Relaxed structures: VSnHfSe6

In VSnHfSe6, every V atom was replaced by Mo or W. Each began in the structure of VSnHfSe6, and the atoms and the lattice relaxed within its symmetry.

WSnHfSe6 (P3m1), held on the lattice of VSnHfSe6, relaxed in rev-vdW-DF2 (VASP):
{"group": "P3m1", "cell": {"a": 3.695, "c": 18.058}, "sites": [["Hf", "1a", 0, 0, 0.9955], ["Se", "1b", "1/3", "2/3", 0.0838], ["Se", "1b", "1/3", "2/3", 0.4289], ["Se", "1b", "1/3", "2/3", 0.7504], ["Se", "1c", "2/3", "1/3", 0.246], ["Se", "1c", "2/3", "1/3", 0.5841], ["Se", "1c", "2/3", "1/3", 0.9068], ["Sn", "1a", 0, 0, 0.3372], ["W", "1a", 0, 0, 0.6673]]}
